Relaxed structures: InGa2PSb2

Films of InGa2PSb2 with (010) faces were cut to different thicknesses. Each has the bulk's composition, and bare surfaces. Indices refer to the conventional cell of the ordered crystal (Cm). The in-plane lattice was held at the bulk's, and all atoms relaxed.

InGa2PSb2 (Cm), relaxed in HSE06 (VASP):
{"group": "Cm", "cell": {"a": 14.164, "b": 4.257, "c": 6.044, "beta": 114.87}, "sites": [["Ga", "2a", 0.1695, 0.5, 0.6404], ["Ga", "2a", 0.3185, 0, 0.3352], ["In", "2a", 0.0129, 0, 0.0297], ["P", "2a", 0.1743, 0, 0.4368], ["Sb", "2a", 0.0005, 0.5, 0.7245], ["Sb", "2a", 0.3243, 0.5, 0.0833]]}

The (010) surface of InGa2PSb2 (Cm), 4.2 Å film, relaxed in HSE06 (VASP):
12
Lattice="12.8532 0.0011 0 -0.0416 6.0445 0 0 0 15.1219" pbc="T T F"
Sb 0.03 4.166 6.105
Sb 8.607 4.371 6.061
P 4.136 4.372 6.536
Ga 10.677 3.141 7.153
Ga 2.221 3.301 7.334
In 6.306 3.318 7.299
Ga 8.669 0.28 7.788
In 12.753 0.296 7.823
Ga 4.272 0.118 7.969
P 10.583 1.351 8.585
Sb 6.478 1.144 9.017
Sb 2.201 1.348 9.061

The (010) surface of InGa2PSb2 (Cm), 4.2 Å film, relaxed in PBEsol (VASP):
12
Lattice="12.8029 -0.0003 0 -0.0421 6.0176 0 0 0 15.1219" pbc="T T F"
Sb 0.02 4.137 6.109
Sb 8.585 4.347 6.071
P 4.116 4.346 6.498
Ga 10.636 3.124 7.19
Ga 2.213 3.295 7.333
In 6.278 3.317 7.313
Ga 8.635 0.286 7.789
In 12.701 0.308 7.809
Ga 4.256 0.115 7.932
P 10.539 1.337 8.624
Sb 6.443 1.128 9.013
Sb 2.205 1.338 9.05

The (010) surface of InGa2PSb2 (Cm), 4.2 Å film, relaxed in r2SCAN (VASP):
12
Lattice="12.8501 -0.0009 0 -0.0425 6.0426 0 0 0 15.1219" pbc="T T F"
Sb 0.03 4.154 6.097
Sb 8.607 4.37 6.062
P 4.131 4.369 6.548
Ga 10.675 3.142 7.156
Ga 2.217 3.302 7.335
In 6.306 3.321 7.315
Ga 8.664 0.28 7.787
In 12.752 0.299 7.807
Ga 4.271 0.121 7.966
P 10.577 1.347 8.574
Sb 6.476 1.132 9.025
Sb 2.203 1.349 9.06

The (010) surface of InGa2PSb2 (Cm), 6.4 Å film, relaxed in HSE06 (VASP):
18
Lattice="12.8532 0.0011 0 -0.0416 6.0445 0 0 0 17.2437" pbc="T T F"
Sb 12.807 4.416 6.106
Sb 8.701 4.634 6.209
P 4.122 4.609 6.445
In 6.275 3.341 6.829
Ga 2.231 3.336 6.897
Ga 10.707 3.08 6.97
Sb 6.4 1.163 8.622
Sb 2.229 1.334 8.622
P 10.624 1.364 8.622
Ga 4.201 5.606 8.622
In 12.662 5.835 8.622
Ga 8.691 5.877 8.622
Ga 10.707 3.08 10.274
Ga 2.231 3.336 10.347
In 6.275 3.341 10.415
P 4.122 4.609 10.799
Sb 8.701 4.634 11.034
Sb 12.807 4.416 11.138

The (010) surface of InGa2PSb2 (Cm), 6.4 Å film, relaxed in PBEsol (VASP):
18
Lattice="12.8029 -0.0003 0 -0.0421 6.0176 0 0 0 17.2437" pbc="T T F"
Sb 12.756 4.398 6.106
Sb 8.671 4.626 6.215
P 4.097 4.601 6.436
Ga 2.22 3.325 6.917
In 6.248 3.339 6.857
Ga 10.666 3.072 6.99
Sb 6.374 1.14 8.622
Sb 2.226 1.312 8.622
P 10.585 1.352 8.622
Ga 4.185 5.544 8.622
Ga 8.665 5.841 8.622
In 12.604 5.785 8.622
Ga 10.666 3.072 10.254
Ga 2.22 3.325 10.327
In 6.248 3.339 10.387
P 4.097 4.601 10.808
Sb 8.671 4.626 11.028
Sb 12.756 4.398 11.138

The (010) surface of InGa2PSb2 (Cm), 6.4 Å film, relaxed in r2SCAN (VASP):
18
Lattice="12.8501 -0.0009 0 -0.0425 6.0426 0 0 0 17.2437" pbc="T T F"
Sb 12.803 4.405 6.101
Sb 8.705 4.635 6.209
P 4.113 4.611 6.447
In 6.272 3.343 6.826
Ga 2.23 3.337 6.893
Ga 10.705 3.074 6.972
Sb 6.398 1.158 8.622
Sb 2.233 1.338 8.622
P 10.618 1.363 8.622
Ga 4.199 5.6 8.622
In 12.658 5.826 8.622
Ga 8.686 5.874 8.622
Ga 10.705 3.074 10.272
Ga 2.23 3.337 10.35
In 6.272 3.343 10.418
P 4.113 4.611 10.796
Sb 8.705 4.635 11.035
Sb 12.803 4.405 11.143

The (010) surface of InGa2PSb2 (Cm), 8.5 Å film, relaxed in HSE06 (VASP):
24
Lattice="12.8532 0.0011 0 -0.0416 6.0445 0 0 0 19.3656" pbc="T T F"
Sb 12.82 4.378 6.075
Sb 8.701 4.617 6.147
P 4.115 4.647 6.486
In 6.272 3.414 6.931
Ga 2.241 3.384 7.007
Ga 10.703 3.161 7.095
Ga 8.684 5.999 8.439
In 12.674 5.965 8.438
Sb 6.394 1.231 8.64
Ga 4.2 5.707 8.598
Sb 2.241 1.419 8.732
P 10.616 1.419 8.689
Sb 8.647 4.442 10.634
Sb 12.8 4.254 10.726
P 4.169 4.44 10.677
Ga 10.647 2.685 10.768
In 6.268 2.942 10.928
Ga 2.279 2.976 10.926
Ga 4.297 0.138 12.27
Ga 8.689 0.362 12.358
In 12.719 0.393 12.435
P 10.563 1.626 12.88
Sb 2.295 1.594 13.219
Sb 6.414 1.355 13.29

The (010) surface of InGa2PSb2 (Cm), 8.5 Å film, relaxed in PBEsol (VASP):
24
Lattice="12.8029 -0.0003 0 -0.0421 6.0176 0 0 0 19.3656" pbc="T T F"
Sb 12.769 4.358 6.079
Sb 8.673 4.602 6.158
P 4.094 4.642 6.479
Ga 2.233 3.377 7.023
In 6.245 3.412 6.964
Ga 10.664 3.154 7.121
In 12.62 5.929 8.446
Ga 8.653 5.967 8.448
Sb 6.366 1.211 8.645
Ga 4.179 5.662 8.602
Sb 2.236 1.408 8.733
P 10.572 1.407 8.697
Sb 8.616 4.417 10.632
Sb 12.747 4.219 10.721
P 4.149 4.416 10.668
Ga 10.602 2.653 10.764
In 6.239 2.92 10.919
Ga 2.273 2.959 10.918
Ga 4.284 0.146 12.245
Ga 8.656 0.368 12.343
In 12.668 0.403 12.402
P 10.516 1.633 12.887
Sb 2.292 1.594 13.208
Sb 6.388 1.349 13.286

The (010) surface of InGa2PSb2 (Cm), 8.5 Å film, relaxed in r2SCAN (VASP):
24
Lattice="12.8501 -0.0009 0 -0.0425 6.0426 0 0 0 19.3656" pbc="T T F"
Sb -0.031 4.367 6.064
Sb 8.701 4.626 6.148
P 4.106 4.649 6.493
In 6.27 3.415 6.929
Ga 2.239 3.382 7.003
Ga 10.698 3.157 7.082
Ga 8.683 5.997 8.449
In 12.668 5.958 8.434
Sb 6.393 1.225 8.639
Ga 4.2 5.699 8.605
Sb 2.245 1.418 8.724
P 10.609 1.421 8.681
Sb 8.649 4.438 10.642
Sb 12.797 4.246 10.727
P 4.163 4.443 10.685
Ga 10.647 2.677 10.761
In 6.264 2.938 10.932
Ga 2.279 2.976 10.917
Ga 4.294 0.136 12.284
Ga 8.685 0.36 12.363
In 12.716 0.393 12.437
P 10.553 1.628 12.872
Sb 2.297 1.605 13.218
Sb 6.415 1.345 13.301
